Relaxed structures: Ta2VMo3

Films of Ta2VMo3 were cut with (110) or (101) faces. Each has the bulk's composition, and bare surfaces. Indices refer to the conventional cell of the ordered crystal (P4/mmm). On the cubic axes of the simpler crystal in which V and Ta aren't told apart, (110) is of the type {110} and (101) is of the type {310}. The in-plane lattice was held at the bulk's, and all atoms relaxed.

Ta2VMo3 (P4/mmm), relaxed in PBEsol:
{"group": "P4/mmm", "cell": {"a": 3.149, "c": 9.424}, "sites": [["Mo", "1d", 0.5, 0.5, 0.5], ["Mo", "2h", 0.5, 0.5, 0.1576], ["Ta", "2g", 0, 0, 0.3295], ["V", "1a", 0, 0, 0]]}

The (110) surface of Ta2VMo3 (P4/mmm), 8.9 Å film, relaxed in r2SCAN:
24
Lattice="9.4818 0 0 0 4.4847 0 0 0 19.681" pbc="T T F"
Mo 1.479 0 6.541
Mo 4.741 0 6.456
Mo 8.003 0 6.541
Ta 3.13 2.242 6.523
Ta 6.351 2.242 6.523
V 0 2.242 6.733
V 0 0 8.73
Ta 3.135 0 8.695
Ta 6.346 0 8.695
Mo 1.513 2.242 8.73
Mo 4.741 2.242 8.694
Mo 7.969 2.242 8.73
Mo 1.513 0 10.951
Mo 4.741 0 10.987
Mo 7.969 0 10.951
V 0 2.242 10.951
Ta 3.135 2.242 10.986
Ta 6.346 2.242 10.986
V 0 0 12.949
Mo 1.479 2.242 13.14
Mo 8.003 2.242 13.14
Ta 3.13 0 13.158
Ta 6.351 0 13.158
Mo 4.741 2.242 13.225

The (110) surface of Ta2VMo3 (P4/mmm), 8.9 Å film, relaxed in PBEsol:
24
Lattice="9.4241 0 0 0 4.4539 0 0 0 19.681" pbc="T T F"
Mo 4.712 0 6.487
Ta 3.111 2.227 6.537
Ta 6.313 2.227 6.537
Mo 1.469 0 6.573
Mo 7.955 0 6.573
V 0 2.227 6.751
V 0 0 8.735
Ta 3.115 0 8.704
Ta 6.309 0 8.704
Mo 1.504 2.227 8.738
Mo 4.712 2.227 8.701
Mo 7.92 2.227 8.738
Mo 1.504 0 10.943
Mo 7.92 0 10.943
V 0 2.227 10.946
Mo 4.712 0 10.98
Ta 3.115 2.227 10.977
Ta 6.309 2.227 10.977
V 0 0 12.93
Ta 3.111 0 13.144
Ta 6.313 0 13.144
Mo 1.469 2.227 13.108
Mo 7.955 2.227 13.108
Mo 4.712 2.227 13.194

The (101) surface of Ta2VMo3 (P4/mmm), 9.0 Å film, relaxed in r2SCAN:
18
Lattice="9.9981 0 0 0 3.1712 0 0 0 21.0199" pbc="T T F"
Ta 5.968 0 6.664
Mo 0.697 1.586 6.708
Mo 4.046 1.586 7.44
V 9.044 0 7.611
Ta 1.962 0 8.45
Mo 7.041 1.586 8.497
Ta 4.993 0 9.511
Mo 9.906 1.586 9.525
V 7.989 0 10.51
Mo 2.99 1.586 10.51
Ta 0.987 0 11.509
Mo 6.072 1.586 11.495
Mo 8.937 1.586 12.523
Ta 4.018 0 12.569
V 6.934 0 13.409
Mo 1.934 1.586 13.58
Mo 5.283 1.586 14.312
Ta 0.012 0 14.356

The (101) surface of Ta2VMo3 (P4/mmm), 9.0 Å film, relaxed in PBEsol:
18
Lattice="9.9364 0 0 0 3.1494 0 0 0 21.0199" pbc="T T F"
Ta 5.945 0 6.686
Mo 0.7 1.575 6.727
Mo 4.03 1.575 7.47
V 8.99 0 7.624
Ta 1.956 0 8.464
Mo 7.003 1.575 8.521
Ta 4.968 0 9.518
Mo 9.85 1.575 9.523
V 7.94 0 10.51
Mo 2.972 1.575 10.51
Ta 0.975 0 11.502
Mo 6.03 1.575 11.497
Mo 8.877 1.575 12.499
Ta 3.987 0 12.556
V 6.889 0 13.395
Mo 1.913 1.575 13.55
Ta 9.935 0 14.334
Mo 5.244 1.575 14.293
